Relaxed structures: MgZn2

Films of MgZn2 with (10-10) faces were cut to different thicknesses. Each has the bulk's composition, and bare surfaces. The in-plane lattice was held at the bulk's, and all atoms relaxed.

MgZn2 (P63/mmc), relaxed in r2SCAN (VASP):
{"group": "P6_3/mmc", "cell": {"a": 5.148, "c": 8.367}, "sites": [["Mg", "4f", "1/3", "2/3", 0.0626], ["Zn", "2a", 0, 0, 0], ["Zn", "6h", 0.1698, 0.3397, 0.75]]}

The (10-10) surface of MgZn2 (P63/mmc), 4.5 Å film, relaxed in r2SCAN (VASP):
12
Lattice="5.1482 0 0 0 8.3667 0 0 0 16.0276" pbc="T T F"
Zn 2.574 2.092 6.489
Mg 0 0.523 6.597
Mg 0 3.661 6.597
Zn 1.236 6.275 7.246
Zn 3.912 6.275 7.246
Zn 2.574 0 8.014
Zn 2.574 4.183 8.014
Zn 1.236 2.092 8.781
Zn 3.912 2.092 8.781
Mg 0 4.706 9.431
Mg 0 7.844 9.431
Zn 2.574 6.275 9.539

The (10-10) surface of MgZn2 (P63/mmc), 4.5 Å film, relaxed in PBEsol (Quantum ESPRESSO):
12
Lattice="5.1302 0 0 0 8.3161 0 0 0 16.0276" pbc="T T F"
Zn 2.565 2.079 6.492
Mg 0 0.512 6.585
Mg 0 3.646 6.585
Zn 1.234 6.237 7.239
Zn 3.896 6.237 7.239
Zn 2.565 0 8.014
Zn 2.565 4.158 8.014
Zn 1.234 2.079 8.789
Zn 3.896 2.079 8.789
Mg 0 4.67 9.442
Mg 0 7.804 9.442
Zn 2.565 6.237 9.536

The (10-10) surface of MgZn2 (P63/mmc), 8.9 Å film, relaxed in r2SCAN (VASP):
24
Lattice="5.1482 0 0 0 8.3667 0 0 0 20.4822" pbc="T T F"
Zn 2.574 2.092 6.36
Mg 0 0.537 6.556
Mg 0 3.647 6.556
Zn 1.234 6.275 7.182
Zn 3.914 6.275 7.182
Zn 2.574 4.198 7.884
Zn 2.574 8.352 7.884
Zn 1.279 2.092 8.764
Zn 3.869 2.092 8.764
Mg 0 4.704 9.501
Zn 2.574 6.275 9.509
Mg 0 7.846 9.501
Mg 2.574 0.521 10.981
Zn 0 2.092 10.973
Mg 2.574 3.663 10.981
Zn 1.295 6.275 11.719
Zn 3.853 6.275 11.719
Zn 0 0.015 12.599
Zn 0 4.169 12.599
Zn 1.34 2.092 13.3
Zn 3.808 2.092 13.3
Mg 2.574 4.72 13.926
Mg 2.574 7.83 13.926
Zn 0 6.275 14.123

The (10-10) surface of MgZn2 (P63/mmc), 8.9 Å film, relaxed in PBEsol (Quantum ESPRESSO):
24
Lattice="5.1302 0 0 0 8.3161 0 0 0 20.4822" pbc="T T F"
Zn 2.565 2.079 6.362
Mg 0 0.525 6.54
Mg 0 3.633 6.54
Zn 1.233 6.237 7.182
Zn 3.897 6.237 7.182
Zn 2.565 4.174 7.898
Zn 2.565 8.3 7.898
Zn 1.273 2.079 8.761
Zn 3.857 2.079 8.761
Mg 0 4.676 9.499
Zn 2.565 6.237 9.515
Mg 0 7.798 9.499
Mg 2.565 0.518 10.983
Zn 0 2.079 10.967
Mg 2.565 3.64 10.983
Zn 1.292 6.237 11.721
Zn 3.838 6.237 11.721
Zn 0 0.016 12.584
Zn 0 4.142 12.584
Zn 1.332 2.079 13.3
Zn 3.799 2.079 13.3
Mg 2.565 4.683 13.942
Mg 2.565 7.791 13.942
Zn 0 6.237 14.12

The (10-10) surface of MgZn2 (P63/mmc), 13.4 Å film, relaxed in r2SCAN (VASP):
36
Lattice="5.1482 0 0 0 8.3667 0 0 0 24.9368" pbc="T T F"
Zn 2.574 2.092 6.334
Mg 0 0.535 6.549
Mg 0 3.649 6.549
Zn 1.232 6.275 7.163
Zn 3.917 6.275 7.163
Zn 2.574 4.195 7.852
Zn 2.574 8.355 7.852
Zn 1.282 2.092 8.753
Zn 3.866 2.092 8.753
Mg 0 4.713 9.463
Zn 2.574 6.275 9.472
Mg 0 7.837 9.463
Zn 0 2.092 10.941
Mg 2.574 0.521 10.963
Mg 2.574 3.663 10.963
Zn 1.308 6.275 11.692
Zn 3.84 6.275 11.692
Zn 0 0 12.468
Zn 0 4.183 12.468
Zn 1.308 2.092 13.245
Zn 3.84 2.092 13.245
Mg 2.574 4.704 13.974
Zn 0 6.275 13.996
Mg 2.574 7.846 13.974
Mg 0 0.529 15.474
Zn 2.574 2.092 15.465
Mg 0 3.654 15.474
Zn 1.282 6.275 16.184
Zn 3.866 6.275 16.184
Zn 2.574 0.012 17.085
Zn 2.574 4.171 17.085
Zn 1.232 2.092 17.774
Zn 3.917 2.092 17.774
Mg 0 4.718 18.387
Mg 0 7.832 18.387
Zn 2.574 6.275 18.603

The (10-10) surface of MgZn2 (P63/mmc), 13.4 Å film, relaxed in PBEsol (Quantum ESPRESSO):
36
Lattice="5.1302 0 0 0 8.3161 0 0 0 24.9368" pbc="T T F"
Zn 2.565 2.079 6.339
Mg 0 0.524 6.538
Mg 0 3.634 6.538
Zn 1.23 6.237 7.176
Zn 3.9 6.237 7.176
Zn 2.565 4.169 7.864
Zn 2.565 8.305 7.864
Zn 1.276 2.079 8.759
Zn 3.854 2.079 8.759
Mg 0 4.682 9.464
Zn 2.565 6.237 9.481
Mg 0 7.792 9.464
Zn 0 2.079 10.943
Mg 2.565 0.519 10.965
Mg 2.565 3.639 10.965
Zn 1.304 6.237 11.689
Zn 3.827 6.237 11.689
Zn 0 0 12.468
Zn 0 4.158 12.468
Zn 1.304 2.079 13.248
Zn 3.827 2.079 13.248
Mg 2.565 4.677 13.971
Zn 0 6.237 13.994
Mg 2.565 7.797 13.971
Mg 0 0.524 15.473
Zn 2.565 2.079 15.456
Mg 0 3.634 15.473
Zn 1.276 6.237 16.178
Zn 3.854 6.237 16.178
Zn 2.565 0.011 17.073
Zn 2.565 4.147 17.073
Zn 1.23 2.079 17.761
Zn 3.9 2.079 17.761
Mg 0 4.682 18.399
Mg 0 7.792 18.399
Zn 2.565 6.237 18.598
